Crystal record: C8H5ClO4 (P-1)

C8H5ClO4 was built from C8H5IO4 (P-1) by replacing I by Cl.

How was it computed?
The geometry is from HSE06+D3 (VASP, 520 eV cutoff) under symmetry constraints. Values from r2SCAN+D3(BJ) (our DFT code) follow a separate relaxation.

Computing times, on virtual CPUs of a shared AMD EPYC server
Method | k-points | One run
HSE06+D3 (VASP) | 3×2×1 | not given
r2SCAN+D3(BJ) (our DFT code) | 5×3×2 | 1.9 min on 1 CPU
r2SCAN+rVV10 (our DFT code) | 5×3×2 | 44 s on 4 CPUs
DD-PBE0 (VASP) | 3×2×1 | not given
One run is the wall time to compute the 36-atom cell from scratch, at fixed geometry with those k-points, plus any analysis of its bands, orbitals and charges, which differs between methods. One run of DD-PBE0 (VASP) leaves out the run for its permittivity. Semilocal runs correct the energies, forces and stresses of HSE06+D3 (VASP) for a coarse k-mesh, and a single run's time leaves them out.

The formation energy's elemental references include diamond-cubic C. HSE06+D3 (VASP): In tests on layered crystals, this functional mostly had a layer's own lattice within 1%, but put the layers 2 to 3% too far apart. The HSE06+D3 k-mesh is coarse, which can put its gap about 0.1 eV off.

Where are the atoms?
Triclinic, P-1 (No. 2), with a = 4.528 Å, b = 7.758 Å, c = 12.020 Å, α = 99.4°, β = 98.6°, γ = 106.3°
H 2i (0.171, 0.517, 0.4375), 2i (0.406, 0.745, 0.3279), 2i (0.638, 0.651, 0.1645), 2i (0.072, 0.031, 0.8415), 2i (0.096, 0.878, 0.4780)
C 2i (0.391, 0.239, 0.2398), 2i (0.267, 0.295, 0.3342), 2i (0.270, 0.476, 0.3651), 2i (0.403, 0.604, 0.3043), 2i (0.532, 0.552, 0.2124), 2i (0.524, 0.370, 0.1800), 2i (0.381, 0.044, 0.1981), 2i (0.144, 0.163, 0.4048)
O 2i (0.107, 0.924, 0.1468), 2i (0.382, 0.001, 0.7954), 2i (0.027, 0.785, 0.5263), 2i (0.207, 0.018, 0.3999)
Cl 2i (0.675, 0.309, 0.0624)

What does the calculation predict?
Band gap (eV): HSE06+D3 gives 3.93, r2SCAN+D3(BJ) gives 3.06
Formation energy (eV/atom): r2SCAN+D3(BJ) gives −0.525
Volume per atom (Å³): HSE06+D3 gives 10.87, r2SCAN+D3(BJ) gives 10.51
Harmonic-mean electron mass (m_e): r2SCAN+D3(BJ) gives 2.243

In HSE06+D3 the gap is indirect. The hybrid DD-PBE0 in the program VASP disagrees on the band gap, giving 5.46 eV.